Computed properties of RbMg4Bi3 (P4/mmm)

The starting structure is a calculated one from the Open Quantum Materials Database.

VASP relaxed the cell in r2SCAN, with PBE PAW potentials (Mg, Rb_sv, Bi_d), a 500 eV cutoff, Gaussian smearing of 0.1 eV. That geometry also served for the hybrid HSE06 (VASP). A copy was also relaxed with PBEsol (GPAW).

Computing times, on virtual CPUs of a shared Intel Xeon server
Method | k-points | One run
r2SCAN (VASP) | 7×7×3 | not given
r2SCAN (GPAW) | 7×7×3 | 13 min on 8 CPUs
PBEsol (GPAW) | 7×7×3 | 2.8 min on 2 CPUs
MN12-L (VASP) | 7×7×3 | not given
r2SCAN+D3(BJ) (VASP) | 7×7×3 | not given
HSE03 (VASP) | 4×4×2 | not given
HSE06 (VASP) | 8×8×4 | not given
One run is the wall time to compute the 8-atom cell from scratch, at fixed geometry with those k-points, plus any analysis of its bands, orbitals and charges, which differs between methods. HSE06 (VASP) takes its exact exchange from every second k-point along each axis.

Spin-orbit coupling is left out of the properties listed below, though the crystal holds Bi.

The crystal is tetragonal (P4/mmm). Its primitive cell in JSON:
{"lattice_angstrom": [[4.7852, 0.0, 0.0], [0.0, 4.7852, 0.0], [0.0, 0.0, 11.4238]], "species": ["Mg", "Mg", "Mg", "Mg", "Rb", "Bi", "Bi", "Bi"], "fractional": [[0.0, 0.5, 0.3359], [0.0, 0.5, 0.6641], [0.5, 0.0, 0.3359], [0.5, 0.0, 0.6641], [0.0, 0.0, 0.0], [0.0, 0.0, 0.5], [0.5, 0.5, 0.1935], [0.5, 0.5, 0.8065]]}

Property | r2SCAN | HSE06 | PBEsol
Band gap (eV) | 0.89 | 1.03 | 0.44
Formation energy (eV/atom) | −0.478 | n/a | −0.366
Volume per atom (Å³) | 32.70 | n/a | 31.88
Harmonic-mean electron mass (m_e) | 0.375 | n/a | 0.360

In r2SCAN the gap is indirect; the valence edge is mainly Bi p; the conduction edge is mainly Mg p and Bi s. Local-orbital PBEsol in the program SIESTA disagrees on the harmonic-mean electron mass, giving 0.043 m_e.

At 0 K, the machine-learned potential SevenNet-l3i5 finds no imaginary vibration in a supercell of 32 atoms.